Relaxed structures: Fe5Co6Ga

Shear strain was applied to Fe5Co6Ga between [001] and [010]. The strain is the decrease of the right angle between them, in hundredths of a radian. Indices refer to the conventional cell of the ordered crystal (Cmmm). On the cubic axes of the simpler crystal in which Fe and Ga aren't told apart, [001] is of the type <100> and [010] is of the type <110>. Only the atoms relaxed in the strained cells.

Fe5Co6Ga (Cmmm), +0.75% shear strain between [001] and [010], spin-polarized, relaxed in PBEsol:
{"group": "C2/m", "cell": {"a": 11.939, "b": 3.973, "c": 5.606, "beta": 90.43}, "sites": [["Co", "4i", 0.0001, 0.5, 0.2451], ["Co", "4i", 0.1686, 0, 0.2478], ["Co", "4i", 0.1687, 0, 0.7522], ["Fe", "2a", 0, 0, 0], ["Fe", "4i", 0.1661, 0.5, 0.5], ["Fe", "4i", 0.1674, 0.5, 0], ["Ga", "2c", 0, 0, 0.5]]}

Fe5Co6Ga (Cmmm), +0.75% shear strain between [001] and [010], spin-polarized, relaxed in r2SCAN:
{"group": "C2/m", "cell": {"a": 12.062, "b": 4.019, "c": 5.683, "beta": 90.43}, "sites": [["Co", "4i", 0, 0.5, 0.2431], ["Co", "4i", 0.1693, 0, 0.7526], ["Co", "4i", 0.1694, 0, 0.2473], ["Fe", "2a", 0, 0, 0], ["Fe", "4i", 0.1651, 0.5, 0.5], ["Fe", "4i", 0.1673, 0.5, 0], ["Ga", "2c", 0, 0, 0.5]]}

Fe5Co6Ga (Cmmm), +1.5% shear strain between [001] and [010], spin-polarized, relaxed in PBEsol:
{"group": "C2/m", "cell": {"a": 11.939, "b": 3.973, "c": 5.606, "beta": 90.86}, "sites": [["Co", "4i", 0.0001, 0.5, 0.2451], ["Co", "4i", 0.1686, 0, 0.2478], ["Co", "4i", 0.1687, 0, 0.7522], ["Fe", "2a", 0, 0, 0], ["Fe", "4i", 0.1661, 0.5, 0.5], ["Fe", "4i", 0.1674, 0.5, 0.9999], ["Ga", "2c", 0, 0, 0.5]]}

Fe5Co6Ga (Cmmm), +1.5% shear strain between [001] and [010], spin-polarized, relaxed in r2SCAN:
{"group": "C2/m", "cell": {"a": 12.062, "b": 4.019, "c": 5.683, "beta": 90.86}, "sites": [["Co", "4i", 0.0001, 0.5, 0.2431], ["Co", "4i", 0.1693, 0, 0.7526], ["Co", "4i", 0.1694, 0, 0.2473], ["Fe", "2a", 0, 0, 0], ["Fe", "4i", 0.1651, 0.5, 0.5], ["Fe", "4i", 0.1673, 0.5, 0], ["Ga", "2c", 0, 0, 0.5]]}

Fe5Co6Ga (Cmmm), +2.25% shear strain between [001] and [010], spin-polarized, relaxed in PBEsol:
{"group": "C2/m", "cell": {"a": 11.94, "b": 3.973, "c": 5.607, "beta": 91.29}, "sites": [["Co", "4i", 0.0002, 0.5, 0.2451], ["Co", "4i", 0.1686, 0, 0.2478], ["Co", "4i", 0.1687, 0, 0.7521], ["Fe", "2a", 0, 0, 0], ["Fe", "4i", 0.1661, 0.5, 0.4999], ["Fe", "4i", 0.1674, 0.5, 0.9999], ["Ga", "2c", 0, 0, 0.5]]}

Fe5Co6Ga (Cmmm), +2.25% shear strain between [001] and [010], spin-polarized, relaxed in r2SCAN:
{"group": "C2/m", "cell": {"a": 12.063, "b": 4.019, "c": 5.683, "beta": 91.29}, "sites": [["Co", "4i", 0.0001, 0.5, 0.2431], ["Co", "4i", 0.1693, 0, 0.7525], ["Co", "4i", 0.1694, 0, 0.2472], ["Fe", "2a", 0, 0, 0], ["Fe", "4i", 0.1651, 0.5, 0.5], ["Fe", "4i", 0.1673, 0.5, 0], ["Ga", "2c", 0, 0, 0.5]]}
